Relaxed structures: Zr3NbPd2

In Zr3NbPd2, every Pd atom was replaced by Zn or Ag. Each began in the structure of Zr3NbPd2, and the atoms and the lattice relaxed within its symmetry.

Zr3NbPd2 (P4/mmm), relaxed in r2SCAN-L (VASP):
{"group": "P4/mmm", "cell": {"a": 3.398, "c": 10.02}, "sites": [["Nb", "1d", 0.5, 0.5, 0.5], ["Pd", "2h", 0.5, 0.5, 0.1575], ["Zr", "1a", 0, 0, 0], ["Zr", "2g", 0, 0, 0.3322]]}

Zr3NbPd2 (P4/mmm), relaxed in HSE06 (our DFT code):
{"group": "P4/mmm", "cell": {"a": 3.343, "c": 10.26}, "sites": [["Nb", "1d", 0.5, 0.5, 0.5], ["Pd", "2h", 0.5, 0.5, 0.1561], ["Zr", "1a", 0, 0, 0], ["Zr", "2g", 0, 0, 0.3318]]}

Zr3NbZn2 (P4/mmm), relaxed in r2SCAN (our DFT code):
{"group": "P4/mmm", "cell": {"a": 3.409, "c": 9.873}, "sites": [["Nb", "1d", 0.5, 0.5, 0.5], ["Zn", "2h", 0.5, 0.5, 0.1658], ["Zr", "1a", 0, 0, 0], ["Zr", "2g", 0, 0, 0.3306]]}

Zr3NbZn2 (P4/mmm), relaxed in r2SCAN-L (VASP):
{"group": "P4/mmm", "cell": {"a": 3.417, "c": 9.87}, "sites": [["Nb", "1d", 0.5, 0.5, 0.5], ["Zn", "2h", 0.5, 0.5, 0.1661], ["Zr", "1a", 0, 0, 0], ["Zr", "2g", 0, 0, 0.3305]]}

Zr3NbZn2 (P4/mmm), relaxed in HSE06 (our DFT code):
{"group": "P4/mmm", "cell": {"a": 3.403, "c": 9.972}, "sites": [["Nb", "1d", 0.5, 0.5, 0.5], ["Zn", "2h", 0.5, 0.5, 0.1664], ["Zr", "1a", 0, 0, 0], ["Zr", "2g", 0, 0, 0.3335]]}

Zr3NbAg2 (P4/mmm), relaxed in r2SCAN (our DFT code):
{"group": "P4/mmm", "cell": {"a": 3.346, "c": 10.865}, "sites": [["Ag", "2h", 0.5, 0.5, 0.1733], ["Nb", "1d", 0.5, 0.5, 0.5], ["Zr", "1a", 0, 0, 0], ["Zr", "2g", 0, 0, 0.3409]]}

Zr3NbAg2 (P4/mmm), relaxed in r2SCAN-L (VASP):
{"group": "P4/mmm", "cell": {"a": 3.35, "c": 10.935}, "sites": [["Ag", "2h", 0.5, 0.5, 0.1731], ["Nb", "1d", 0.5, 0.5, 0.5], ["Zr", "1a", 0, 0, 0], ["Zr", "2g", 0, 0, 0.3417]]}

Zr3NbAg2 (P4/mmm), held on the lattice of Zr3NbPd2, relaxed in PBEsol (our DFT code):
{"group": "P4/mmm", "cell": {"a": 3.37, "c": 9.77}, "sites": [["Ag", "2h", 0.5, 0.5, 0.1702], ["Nb", "1d", 0.5, 0.5, 0.5], ["Zr", "1a", 0, 0, 0], ["Zr", "2g", 0, 0, 0.3394]]}

Zr3NbAg2 (P4/mmm), held on the lattice of Zr3NbPd2, relaxed in r2SCAN (our DFT code):
{"group": "P4/mmm", "cell": {"a": 3.392, "c": 9.956}, "sites": [["Ag", "2h", 0.5, 0.5, 0.1705], ["Nb", "1d", 0.5, 0.5, 0.5], ["Zr", "1a", 0, 0, 0], ["Zr", "2g", 0, 0, 0.3396]]}

Zr3NbAg2 (P4/mmm), held on the lattice of Zr3NbPd2, relaxed in r2SCAN-L (VASP):
{"group": "P4/mmm", "cell": {"a": 3.4, "c": 10.005}, "sites": [["Ag", "2h", 0.5, 0.5, 0.1703], ["Nb", "1d", 0.5, 0.5, 0.5], ["Zr", "1a", 0, 0, 0], ["Zr", "2g", 0, 0, 0.3399]]}

Zr3NbAg2 (P4/mmm), held on the lattice of Zr3NbPd2, relaxed in HSE06 (our DFT code):
{"group": "P4/mmm", "cell": {"a": 3.343, "c": 10.259}, "sites": [["Ag", "2h", 0.5, 0.5, 0.1719], ["Nb", "1d", 0.5, 0.5, 0.5], ["Zr", "1a", 0, 0, 0], ["Zr", "2g", 0, 0, 0.3408]]}
